Relaxed structures: TiAgAl2

One point defect at a time was put into TiAgAl2: Ag-on-Al antisite (site 1 of 2); Ag vacancy; Al-on-Ag antisite. The perfect cell has 36 atoms. Its lattice was held, and the atoms relaxed.

A neutral Ag-on-Al antisite (site 1 of 2) in TiAgAl2 (I-4m2), 36-atom cell, relaxed in r2SCAN:
{"group": "I-4m2", "cell": {"a": 11.71, "c": 8.504}, "sites": [["Ag", "2b", 0, 0, 0.5], ["Ag", "2c", 0, 0.5, 0.25], ["Ag", "8h", 0.165, 0.335, 0.75], ["Ag", "8i", 0, 0.1662, 0.2549], ["Al", "2d", 0, 0.5, 0.75], ["Al", "8g", 0.1635, 0.1635, 0], ["Al", "8h", 0.1678, 0.3322, 0.25], ["Al", "8i", 0, 0.1679, 0.7476], ["Al", "8i", 0, 0.3347, 0.4982], ["Ti", "2a", 0, 0, 0], ["Ti", "8g", 0.1738, 0.1738, 0.5], ["Ti", "8i", 0, 0.3313, 0.002]]}

A neutral Ag-on-Al antisite (site 1 of 2) in TiAgAl2 (I-4m2), 36-atom cell, relaxed in PBEsol:
{"group": "I-4m2", "cell": {"a": 11.66, "c": 8.454}, "sites": [["Ag", "2a", 0, 0, 0], ["Ag", "2d", 0, 0.5, 0.75], ["Ag", "8h", 0.1652, 0.3348, 0.25], ["Ag", "8i", 0, 0.1664, 0.7555], ["Al", "2c", 0, 0.5, 0.25], ["Al", "8g", 0.1635, 0.1635, 0.5], ["Al", "8h", 0.1675, 0.3325, 0.75], ["Al", "8i", 0, 0.1667, 0.2466], ["Al", "8i", 0, 0.3349, 0.9986], ["Ti", "2b", 0, 0, 0.5], ["Ti", "8g", 0.1737, 0.1737, 0], ["Ti", "8i", 0, 0.3309, 0.5015]]}

A neutral Ag-on-Al antisite (site 1 of 2) in TiAgAl2 (I-4m2), 36-atom cell, relaxed in r2SCAN+SOC:
{"group": "I-4m2", "cell": {"a": 11.71, "c": 8.498}, "sites": [["Ag", "2b", 0, 0, 0.5], ["Ag", "2c", 0, 0.5, 0.25], ["Ag", "8h", 0.1649, 0.3351, 0.75], ["Ag", "8i", 0, 0.1662, 0.2549], ["Al", "2d", 0, 0.5, 0.75], ["Al", "8g", 0.1635, 0.1635, 0], ["Al", "8h", 0.1679, 0.3321, 0.25], ["Al", "8i", 0, 0.1678, 0.7477], ["Al", "8i", 0, 0.3347, 0.4981], ["Ti", "2a", 0, 0, 0], ["Ti", "8g", 0.1737, 0.1737, 0.5], ["Ti", "8i", 0, 0.3313, 0.0023]]}

A neutral Ag vacancy in TiAgAl2 (I-4m2), 36-atom cell, relaxed in r2SCAN:
{"group": "I-4m2", "cell": {"a": 11.71, "c": 8.504}, "sites": [["Ag", "8h", 0.1626, 0.3374, 0.25], ["Ag", "8i", 0, 0.1637, 0.7538], ["Al", "2a", 0, 0, 0], ["Al", "2c", 0, 0.5, 0.25], ["Al", "8g", 0.1666, 0.1666, 0.5], ["Al", "8h", 0.1735, 0.3265, 0.75], ["Al", "8i", 0, 0.1728, 0.2533], ["Al", "8i", 0, 0.3334, 0.9951], ["Ti", "2b", 0, 0, 0.5], ["Ti", "8g", 0.1665, 0.1665, 0], ["Ti", "8i", 0, 0.3365, 0.5156]]}

A neutral Ag vacancy in TiAgAl2 (I-4m2), 36-atom cell, relaxed in PBEsol:
{"group": "I-4m2", "cell": {"a": 11.66, "c": 8.454}, "sites": [["Ag", "8h", 0.1651, 0.3349, 0.75], ["Ag", "8i", 0, 0.166, 0.2504], ["Al", "2b", 0, 0, 0.5], ["Al", "2d", 0, 0.5, 0.75], ["Al", "8g", 0.1665, 0.1665, 0], ["Al", "8h", 0.1693, 0.6693, 0.25], ["Al", "8i", 0, 0.1698, 0.7506], ["Al", "8i", 0, 0.3332, 0.4976], ["Ti", "2a", 0, 0, 0], ["Ti", "8g", 0.1666, 0.1666, 0.5], ["Ti", "8i", 0, 0.336, 0.0076]]}

A neutral Ag vacancy in TiAgAl2 (I-4m2), 36-atom cell, relaxed in r2SCAN+SOC:
{"group": "I-4m2", "cell": {"a": 11.71, "c": 8.498}, "sites": [["Ag", "8h", 0.163, 0.337, 0.25], ["Ag", "8i", 0, 0.164, 0.753], ["Al", "2a", 0, 0, 0], ["Al", "2c", 0, 0.5, 0.25], ["Al", "8g", 0.1666, 0.1666, 0.5], ["Al", "8h", 0.1729, 0.3271, 0.75], ["Al", "8i", 0, 0.1724, 0.2527], ["Al", "8i", 0, 0.3334, 0.9952], ["Ti", "2b", 0, 0, 0.5], ["Ti", "8g", 0.1665, 0.1665, 0], ["Ti", "8i", 0, 0.3366, 0.5145]]}

A neutral Al-on-Ag antisite in TiAgAl2 (I-4m2), 36-atom cell, relaxed in r2SCAN:
{"group": "I-4m2", "cell": {"a": 11.71, "c": 8.504}, "sites": [["Ag", "8h", 0.1682, 0.6682, 0.25], ["Ag", "8i", 0, 0.1678, 0.748], ["Al", "2a", 0, 0, 0], ["Al", "2c", 0, 0.5, 0.25], ["Al", "2d", 0, 0.5, 0.75], ["Al", "8g", 0.1669, 0.1669, 0.5], ["Al", "8h", 0.1639, 0.3361, 0.75], ["Al", "8i", 0, 0.166, 0.2496], ["Al", "8i", 0, 0.3323, 0.0039], ["Ti", "2b", 0, 0, 0.5], ["Ti", "8g", 0.1663, 0.1663, 0], ["Ti", "8i", 0, 0.3367, 0.4993]]}

A neutral Al-on-Ag antisite in TiAgAl2 (I-4m2), 36-atom cell, relaxed in PBEsol:
{"group": "I-4m2", "cell": {"a": 11.66, "c": 8.454}, "sites": [["Ag", "8h", 0.1681, 0.3319, 0.75], ["Ag", "8i", 0, 0.1679, 0.248], ["Al", "2b", 0, 0, 0.5], ["Al", "2c", 0, 0.5, 0.25], ["Al", "2d", 0, 0.5, 0.75], ["Al", "8g", 0.167, 0.167, 0], ["Al", "8h", 0.1644, 0.3356, 0.25], ["Al", "8i", 0, 0.1658, 0.75], ["Al", "8i", 0, 0.3321, 0.5043], ["Ti", "2a", 0, 0, 0], ["Ti", "8g", 0.1662, 0.1662, 0.5], ["Ti", "8i", 0, 0.3366, 0.9993]]}

A neutral Al-on-Ag antisite in TiAgAl2 (I-4m2), 36-atom cell, relaxed in r2SCAN+SOC:
{"group": "I-4m2", "cell": {"a": 11.71, "c": 8.498}, "sites": [["Ag", "8h", 0.1682, 0.6682, 0.25], ["Ag", "8i", 0, 0.1678, 0.748], ["Al", "2a", 0, 0, 0], ["Al", "2c", 0, 0.5, 0.25], ["Al", "2d", 0, 0.5, 0.75], ["Al", "8g", 0.167, 0.167, 0.5], ["Al", "8h", 0.1638, 0.3362, 0.75], ["Al", "8i", 0, 0.1661, 0.2496], ["Al", "8i", 0, 0.3323, 0.004], ["Ti", "2b", 0, 0, 0.5], ["Ti", "8g", 0.1663, 0.1663, 0], ["Ti", "8i", 0, 0.3366, 0.4992]]}
